Ta6CN2 (C2/m)

The starting structure is that of Ta2N (P-3m1), with 1/3 of the N replaced by C in one ordered arrangement.

How was it computed?
Structure relaxed by r2SCAN in the program VASP. Relaxed separately: the machine-learned potential PET-OMat-S.

Computing times, on virtual CPUs of a shared Intel Xeon server
Method | k-points | One run
r2SCAN (VASP) | 11×11×5 | 4.1 min on 16 CPUs
SCAN (VASP) | 11×11×5 | 8.4 min on 8 CPUs
PET-OMat-S | n/a | under 1 s on 1 CPU
One run is the wall time to compute the 9-atom cell from scratch, at fixed geometry with those k-points, plus any analysis of its bands, orbitals and charges, which differs between methods.

The formation energy's elemental references include diamond-cubic C. The density of states is a broadened average over interpolated bands, and can be 20% or more from the value at the Fermi level itself.

Where are the atoms?
The crystal is monoclinic (C2/m). Its primitive cell in extended XYZ format, in Å:
9
Lattice="-1.5502 -5.5763 -0.0169 1.5502 -5.5763 -0.0169 0 1.6816 7.0547" pbc="T T T"
C 0 0.841 3.527
N 0 -6.031 5.857
N 0 -3.44 1.164
Ta 0 -7.995 6.82
Ta 0 -4.077 4.895
Ta 0 -1.114 4.487
Ta 0 -8.357 2.534
Ta 0 -5.395 2.126
Ta 0 -1.476 0.201

What is known of its stability?
At 0 K, PET-OMat-S finds no imaginary vibration in a supercell of 72 atoms.

What does the calculation predict?
Property | r2SCAN | PET-OMat-S
Formation energy (eV/atom) | −0.866 | −0.787
Volume per atom (Å³) | 13.54 | 13.65
Bulk modulus (GPa) | n/a | 252
Density of states at E_F (states/eV per atom) | 0.40 | n/a

It has no band gap in r2SCAN, and the states at the Fermi level are mainly Ta d.